Er3FeGe3 (Cmcm)

The starting structure is Materials Project mp-1104653.

VASP relaxed the atoms and the lattice in PBE, with PBE PAW potentials (Fe_pv, Ge_d, Er_3), a 520 eV cutoff, Gaussian smearing of 0.1 eV and 7×7×2 k-points along the computed cell's own vectors. The spins are collinear and spin–orbit coupling is left out, so no moment has an orbital part. An atom's moment is the part within a sphere round it, so the atoms' moments needn't add up to the cell's. In a test, such moments on V to Ni lay typically 0.2 to 0.4 μB from measured ordered moments. In a test, a search of spin orders like the one below ended with antiparallel spins for three in four known antiferromagnets, and with parallel ones for seven in eight ferromagnets.

Computing times, on virtual CPUs of a shared Intel Xeon server
Method | k-points | Work | Runs | Total CPU time
PBE (VASP) | 7×7×2 | 1 cell of 14 atoms, relaxed | 6 | 21 h
A total includes any relaxation, mostly from another method's geometry, and further runs for band edges, spin states, other properties or references, whose cells and meshes can differ.

The 4f electrons of Er are frozen in the core, as in Er³⁺, so no computed moment includes theirs. By Hund's rules the free ion has 9 μB, from spin and orbit together, and a crystal's field can lower that. The PBE formation energy is against the pure elements, each relaxed by the same method, and has no fitted corrections. In a test on known compounds, such values lay typically 0.05 eV per atom from measured enthalpies, and over 0.18 in one case of ten. It doesn't show whether the crystal is stable against other compounds.

Property | Method and value
Net spin moment of the 14-atom cell, without the 4f electrons of Er | PBE gives 2.81 μB
Formation energy | PBE gives −0.664 eV/atom
Volume | PBE gives 20.36 Å³ per atom

In PBE the state given has parallel spins, and no gap or one of under 0.1 eV. Its spins started with sizes of 3 μB on Fe. The crystal was first relaxed from a start with parallel spins, and two other patterns of signs were then tried at that geometry. The first state is the one given. The nearest other had antiparallel spins that cancel, and lay 6 meV per atom of Fe above it. So small a difference leaves the true order open. The relaxation kept the symmetry of the atoms and their starting spins. Any distortions of under 0.02 Å were then averaged out.

The crystal is orthorhombic, Cmcm (No. 63), with a = 4.077 Å, b = 10.403 Å, c = 13.439 Å. These and the sites are of the conventional cell, and the computed one has 14 atoms.

Element | Site | Position | Spin moment in PBE, without the 4f electrons of Er (μB)
Fe | 4b | 0, 1/2, 0 | 1.84
Ge | 8f | 0, 0.0713, 0.0908 | −0.02
Ge | 4c | 0, 0.2266, 1/4 | 0.00
Er | 8f | 0, 0.2127, 0.6008 | −0.14
Er | 4c | 0, 0.5049, 1/4 | −0.02